Relaxed structures: Sb2S2Te

In Sb2S2Te, one Sb atom in 14 (next to 3 S and 3 Te) was replaced by Ge or Bi. All runs used one cell of 35 atoms, in which the atoms and the lattice relaxed.

Sb2S2Te (R3m), relaxed in LDA (CP2K):
{"group": "R3m", "cell": {"a": 4.001, "c": 27.481}, "sites": [["S", "3a", 0, 0, 0.1714], ["S", "3a", 0, 0, 0.3934], ["Sb", "3a", 0, 0, 0.7871], ["Sb", "3a", 0, 0, 0.9958], ["Te", "3a", 0, 0, 0.5973]]}

Ge substituting for Sb (next to 3 S and 3 Te) in Sb2S2Te (R3m), 1 in 14, relaxed in r2SCAN+D3(BJ) (our DFT code) (doubtful: the cells may differ in a second way, such as a distortion that only some of them made, so their differences needn't come from the stated change):
{"group": "R3", "cell": {"a": 10.875, "c": 28.333}, "sites": [["Ge", "3a", 0, 0, 0.9899], ["S", "3a", 0, 0, 0.1628], ["S", "3a", 0, 0, 0.3887], ["S", "9b", 0.0481, 0.7853, 0.0585], ["S", "9b", 0.061, 0.592, 0.5], ["S", "9b", 0.129, 0.3862, 0.1688], ["S", "9b", 0.1623, 0.4502, 0.3943], ["Sb", "3a", 0, 0, 0.7776], ["Sb", "9b", 0.0164, 0.7711, 0.4557], ["Sb", "9b", 0.0473, 0.8129, 0.6628], ["Sb", "9b", 0.1453, 0.4336, 0.7853], ["Sb", "9b", 0.1518, 0.436, 0.9996], ["Te", "3a", 0, 0, 0.5978], ["Te", "9b", 0.0429, 0.8107, 0.2702], ["Te", "9b", 0.1471, 0.4354, 0.6042]]}

Ge substituting for Sb (next to 3 S and 3 Te) in Sb2S2Te (R3m), 1 in 14, relaxed in rVV10 (our DFT code):
{"group": "R3", "cell": {"a": 10.889, "c": 28.479}, "sites": [["Ge", "3a", 0, 0, 0.0098], ["S", "3a", 0, 0, 0.6052], ["S", "3a", 0, 0, 0.8302], ["S", "9b", 0.0457, 0.2278, 0.273], ["S", "9b", 0.0622, 0.2563, 0.496], ["S", "9b", 0.1311, 0.7174, 0.6067], ["S", "9b", 0.1435, 0.727, 0.8301], ["Sb", "3a", 0, 0, 0.2164], ["Sb", "9b", 0.0463, 0.2391, 0.8776], ["Sb", "9b", 0.0505, 0.2383, 0.6715], ["Sb", "9b", 0.1239, 0.6952, 0.2136], ["Sb", "9b", 0.1445, 0.7149, 0.0043], ["Te", "3a", 0, 0, 0.4027], ["Te", "9b", 0.0462, 0.2321, 0.0664], ["Te", "9b", 0.1425, 0.713, 0.4011]]}

Ge substituting for Sb (next to 3 S and 3 Te) in Sb2S2Te (R3m), 1 in 14, relaxed in LDA (CP2K):
{"group": "R3", "cell": {"a": 10.527, "c": 27.392}, "sites": [["Ge", "3a", 0, 0, 0.0034], ["S", "3a", 0, 0, 0.6062], ["S", "3a", 0, 0, 0.8277], ["S", "9b", 0.0465, 0.2368, 0.4947], ["S", "9b", 0.047, 0.2386, 0.2733], ["S", "9b", 0.1428, 0.7142, 0.8279], ["S", "9b", 0.1471, 0.713, 0.6071], ["Sb", "3a", 0, 0, 0.2124], ["Sb", "9b", 0.0476, 0.2376, 0.8801], ["Sb", "9b", 0.0501, 0.2412, 0.6717], ["Sb", "9b", 0.1418, 0.7119, 0.2132], ["Sb", "9b", 0.1426, 0.7166, 0.0049], ["Te", "3a", 0, 0, 0.4032], ["Te", "9b", 0.0455, 0.2275, 0.0676], ["Te", "9b", 0.1435, 0.7157, 0.4036]]}

Bi substituting for Sb (next to 3 S and 3 Te) in Sb2S2Te (R3m), 1 in 14, relaxed in r2SCAN+D3(BJ) (our DFT code) (doubtful: the cells may differ in a second way, such as a distortion that only some of them made, so their differences needn't come from the stated change):
{"group": "R3", "cell": {"a": 10.894, "c": 28.75}, "sites": [["Bi", "3a", 0, 0, 0.003], ["S", "3a", 0, 0, 0.6169], ["S", "3a", 0, 0, 0.8355], ["S", "9b", 0.0297, 0.2101, 0.2721], ["S", "9b", 0.038, 0.215, 0.4993], ["S", "9b", 0.1004, 0.7008, 0.833], ["S", "9b", 0.1487, 0.705, 0.6066], ["Sb", "3a", 0, 0, 0.2232], ["Sb", "9b", 0.0442, 0.2297, 0.6703], ["Sb", "9b", 0.0825, 0.2386, 0.8815], ["Sb", "9b", 0.1506, 0.7207, 0.0018], ["Sb", "9b", 0.1522, 0.7038, 0.2104], ["Te", "3a", 0, 0, 0.3961], ["Te", "9b", 0.0508, 0.2488, 0.0656], ["Te", "9b", 0.1449, 0.7121, 0.3963]]}

Bi substituting for Sb (next to 3 S and 3 Te) in Sb2S2Te (R3m), 1 in 14, relaxed in rVV10 (our DFT code):
{"group": "R3", "cell": {"a": 10.958, "c": 28.545}, "sites": [["Bi", "3a", 0, 0, 0.9964], ["S", "3a", 0, 0, 0.1687], ["S", "3a", 0, 0, 0.3897], ["S", "9b", 0.0409, 0.8115, 0.061], ["S", "9b", 0.0423, 0.7923, 0.8362], ["S", "9b", 0.1485, 0.4448, 0.3942], ["S", "9b", 0.1529, 0.4409, 0.1696], ["Sb", "3a", 0, 0, 0.7831], ["Sb", "9b", 0.0434, 0.8163, 0.4562], ["Sb", "9b", 0.0509, 0.8145, 0.6633], ["Sb", "9b", 0.1435, 0.4316, 0.9945], ["Sb", "9b", 0.1615, 0.4272, 0.7866], ["Te", "3a", 0, 0, 0.5999], ["Te", "9b", 0.0462, 0.8097, 0.2664], ["Te", "9b", 0.1376, 0.4214, 0.5977]]}

Bi substituting for Sb (next to 3 S and 3 Te) in Sb2S2Te (R3m), 1 in 14, relaxed in LDA (CP2K):
{"group": "R3", "cell": {"a": 10.596, "c": 27.483}, "sites": [["Bi", "3a", 0, 0, 0.9957], ["S", "3a", 0, 0, 0.1714], ["S", "3a", 0, 0, 0.3934], ["S", "9b", 0.0472, 0.8085, 0.061], ["S", "9b", 0.0475, 0.8097, 0.8381], ["S", "9b", 0.1429, 0.4301, 0.3934], ["S", "9b", 0.1455, 0.4294, 0.1712], ["Sb", "3a", 0, 0, 0.7871], ["Sb", "9b", 0.0478, 0.8103, 0.6625], ["Sb", "9b", 0.0482, 0.8108, 0.4541], ["Sb", "9b", 0.1415, 0.4289, 0.9956], ["Sb", "9b", 0.1439, 0.4284, 0.7872], ["Te", "3a", 0, 0, 0.5975], ["Te", "9b", 0.0462, 0.8087, 0.2641], ["Te", "9b", 0.1386, 0.4228, 0.5961]]}
